Y2CoSiGe (C2/m)

The starting structure is that of Y2RuGe2 (C2/m), with Ru replaced by Co, and the Ge on one of its sites replaced by Si.

VASP relaxed the atoms and the lattice in PBE, with PBE PAW potentials (Si, Co, Ge_d, Y_sv), a 520 eV cutoff, Gaussian smearing of 0.1 eV and 7×7×3 k-points along the computed cell's own vectors. The spins are collinear and spin–orbit coupling is left out, so no moment has an orbital part. An atom's moment is the part within a sphere round it, so the atoms' moments needn't add up to the cell's.

Computing times, on virtual CPUs of a shared Intel Xeon server
Method | k-points | Work | Runs | Total CPU time
PBE (VASP) | 7×7×3 | 1 cell of 10 atoms, relaxed | 7 | 15 h
A total includes any relaxation, mostly from another method's geometry, and further runs for band edges, spin states, other properties or references, whose cells and meshes can differ.

The PBE formation energy is against the pure elements, each relaxed by the same method, and has no fitted corrections. In a test on known compounds, such values lay typically 0.05 eV per atom from measured enthalpies, and over 0.18 in one case of ten. It doesn't show whether the crystal is stable against other compounds.

The crystal is monoclinic, C2/m (No. 12), with a = 10.534 Å, b = 4.126 Å, c = 10.177 Å, β = 119.0°. These and the sites are of the conventional cell, and the computed one has 10 atoms.

Element | Site | Position | Spin moment in PBE (μB)
Si | 4i | 0.3458, 0, 0.4316 | 0.00
Co | 4i | 0.2701, 0, 0.6145 | 0.00
Ge | 4i | 0.4856, 0, 0.1300 | 0.00
Y | 4i | 0.1839, 0, 0.1090 | 0.00
Y | 4i | 0.0000, 0, 0.3335 | 0.00

Net spin moment of the 10-atom cell: PBE gives 0.01 μB
Formation energy: PBE gives −0.804 eV/atom
Volume: PBE gives 19.34 Å³ per atom

In PBE the state given has no atom with a moment of 0.1 μB or more, and no gap or one of under 0.1 eV. Its spins started with sizes of 2.5 μB on Co. The crystal was first relaxed from a start with parallel spins, and two other patterns of signs were then tried at that geometry. Both ended with much the same moments as the first. An order that wasn't tried may lie lower. The relaxation kept the symmetry of the atoms and their starting spins. Any distortions of under 0.02 Å were then averaged out.